Crystal record: Li2MgCl4 (Cmmm)

Li2MgCl4 was built from Li2MgBr4 (Cmmm) by replacing Br by Cl.

How was it computed?
VASP relaxed the cell in HSE06, with PBE PAW potentials (Li_sv, Mg, Cl), a 520 eV cutoff, Gaussian smearing of 0.02 eV, 25% exact exchange screened at 0.2 1/Å, and energies, forces and stresses corrected to twice the k-points along each axis by r2SCAN's change. A copy was also relaxed with r2SCAN (VASP) and the machine-learned potential PET-OMat-S.

Computing times, on virtual CPUs of a shared AMD EPYC server
Method | k-points | One run
HSE06 (VASP) | 3×3×4 | not given
r2SCAN (VASP) | 4×4×7 | not given
rSCAN (GPAW) | 4×4×7 | 2.5 min on 2 CPUs
TM (VASP) | 4×4×7 | not given
RS-DDH (VASP) | 3×3×4 | not given
HSE06+BSE (VASP) | 4×4×7 | not given
PET-OMat-S | n/a | under 1 s on 1 CPU
One run is the wall time to compute the 7-atom cell from scratch, at fixed geometry with those k-points, plus any analysis of its bands, orbitals and charges, which differs between methods. One run of RS-DDH (VASP) leaves out the run for its permittivity. Semilocal runs correct the energies, forces and stresses of HSE06 (VASP) for a coarse k-mesh, and a single run's time leaves them out. The time of a method with +BSE in its name includes its semilocal bands and screening, but not the run whose gap it borrows.

The HSE06 k-mesh is coarse, which can put its gap about 0.05 eV off.

Where are the atoms?
data_Li2MgCl4
_symmetry_space_group_name_H-M 'Cmmm'
_symmetry_Int_Tables_number 65
_cell_length_a 7.311
_cell_length_b 10.378
_cell_length_c 3.629
_cell_angle_alpha 90
_cell_angle_beta 90
_cell_angle_gamma 90
loop_
_atom_site_label
_atom_site_fract_x
_atom_site_fract_y
_atom_site_fract_z
Li1 0.25 0.25 0
Mg1 0 0.5 0.5
Cl1 0.2659 0 0
Cl2 0 0.2608 0.5

What does the calculation predict?
Property | Method and value
Band gap (eV) | HSE06 gives 7.32, r2SCAN gives 6.81
Formation energy (eV/atom) | HSE06 gives −1.957, r2SCAN gives −2.115, PET-OMat-S gives −2.001
Volume per atom (Å³) | HSE06 gives 19.67, r2SCAN gives 19.23, PET-OMat-S gives 20.03
Bulk modulus (GPa) | PET-OMat-S gives 24

In HSE06 the gap is direct; the valence edge is mainly Cl p; the conduction edge is mainly Cl s and Mg s. Excitons were added by the Bethe-Salpeter equation (HSE06+BSE, in VASP), on PBEsol bands moved rigidly to the gap of HSE06. The equation's k-mesh and limited bands can put its refractive index 5% off, or 10% near the absorption edge. HSE06's gap is often 1 to 3 eV too narrow in a wide-gap crystal, and about 1 eV in a thin film, which puts the excitons too low by as much, and an index up to 15% too high. In HSE06+BSE, the mean refractive index at 589 nm is 1.86.

What has been measured?
A sample of this composition has been made, with a cell that fits Fd-3m (quoted by Rom et al., 2024).

What is known of its stability?
At 0 K, PBEsol in the program VASP finds no imaginary vibration at the zone centre.